Trigonal AsCl3 from first principles

AsCl3 was derived from AsI3 (R-3) by replacing I by Cl.

Method
Structure relaxed by r2SCAN+D3(BJ) in the program VASP. Also run on that structure: G0W0@PBE (VASP). Relaxed separately: rev-vdW-DF2 (Quantum ESPRESSO).

Computing times, on virtual CPUs of a shared AMD EPYC server
Method | k-points | One run
r2SCAN+D3(BJ) (VASP) | 4×4×4 | not given
r2SCAN+D3(BJ) (GPAW) | 4×4×4 | 3 min on 2 CPUs
rev-vdW-DF2 (Quantum ESPRESSO) | 4×4×4 | not given
r2SCAN (GPAW) | 4×4×4 | 3.4 min on 2 CPUs
HSE06@PBE (GPAW) | 3×3×3 | 1.8 min on 2 CPUs
G0W0@PBE (VASP) | 2×2×2 | not given
One run is the wall time to compute the 8-atom cell from scratch, at fixed geometry with those k-points, plus any analysis of its bands, orbitals and charges, which differs between methods.

The G0W0@PBE gap is rough, as its k-mesh is coarse.

Structure
data_AsCl3
_symmetry_space_group_name_H-M 'R-3'
_symmetry_Int_Tables_number 148
_cell_length_a 6.598
_cell_length_b 6.598
_cell_length_c 19.029
_cell_angle_alpha 90
_cell_angle_beta 90
_cell_angle_gamma 120
loop_
_atom_site_label
_atom_site_fract_x
_atom_site_fract_y
_atom_site_fract_z
As1 0 0 0.1954
Cl1 0.3818 0.0351 0.0814

As has 3 Cl at 2.21 Å.

Properties
Band gap (eV): r2SCAN+D3(BJ) gives 4.05, G0W0@PBE gives 5.86, rev-vdW-DF2 gives 3.41
Formation energy (eV/atom): r2SCAN+D3(BJ) gives −0.855, rev-vdW-DF2 gives −0.838
Volume per atom (Å³): r2SCAN+D3(BJ) gives 29.89, rev-vdW-DF2 gives 29.14
Harmonic-mean electron mass (m_e): rev-vdW-DF2 gives 1.337
Harmonic-mean hole mass (m_e): r2SCAN+D3(BJ) gives 1.99, rev-vdW-DF2 gives 2.44

In r2SCAN+D3(BJ) the gap is nearly direct; the valence edge is mainly Cl p; the conduction edge is mainly As p and Cl p. In GPAW, r2SCAN+D3(BJ) gives a volume per atom of 29.09 Å³. Local-orbital LDA in the program SIESTA disagrees on the volume per atom, giving 23.56 Å³. The machine-learned potential MACE-MPA-0+D3(BJ) disagrees on the volume per atom, giving 33.06 Å³.

Stability
At 0 K, PBEsol+D3 in the program GPAW finds no imaginary vibration at the zone centre.